Computed properties of NiCuAl2 (Cmmm)

This crystal was modelled from CoCuAl2 (Cmmm; itself made from NiIn by substitution) by replacing Co by Ni.

Method
The geometry is from LDA (420 eV cutoff) under symmetry constraints. Values from the machine-learned potential SevenNet-l3i5 follow a separate relaxation.

Computing times, on virtual CPUs of a shared Intel Xeon (Granite Rapids) server
Method | k-points | One run
LDA | 8×8×4 | 2.1 min on 1 CPU
SevenNet-l3i5 | n/a | under 1 s on 1 CPU
One run is the wall time to compute the 12-atom cell from scratch, at fixed geometry with those k-points, plus any analysis of its bands, orbitals and charges, which differs between methods.

The density of states is a broadened average over interpolated bands, and can be 20% or more from the value at the Fermi level itself. The properties listed below are for a state with no moment on Ni.

Structure
The crystal is orthorhombic (Cmmm). Its primitive cell in POSCAR format:
NiCuAl2
1.0
2.4453 -4.2069 0
2.4453 4.2069 0
0 0 8.0258
Al Ni Cu
6 3 3
Direct
0.6676 0.3324 0.2527
0.3324 0.6676 0.2527
0 0 0
0.6676 0.3324 0.7473
0.3324 0.6676 0.7473
0 0 0.5
0.5 0.5 0
0 0.5 0.5
0.5 0 0.5
0 0.5 0
0.5 0 0
0.5 0.5 0.5

Stability
At 0 K, LDA finds no imaginary vibration at the zone centre, though SevenNet-l3i5 finds it unstable, with imaginary vibration at the zone centre (down to 72i cm⁻¹).

Properties
Property | Method and value
Formation energy (eV/atom) | LDA gives −0.385, SevenNet-l3i5 gives −0.334
Volume per atom (Å³) | LDA gives 13.76, SevenNet-l3i5 gives 14.73
Bulk modulus (GPa) | SevenNet-l3i5 gives 132
Density of states within 0.4 eV of E_F (states/eV per atom) | LDA gives 0.32
Highest phonon at Γ (cm⁻¹) | LDA gives 408, SevenNet-l3i5 gives 393

It has no band gap in LDA. The force field EAM disagrees on the volume per atom, giving 16.50 Å³.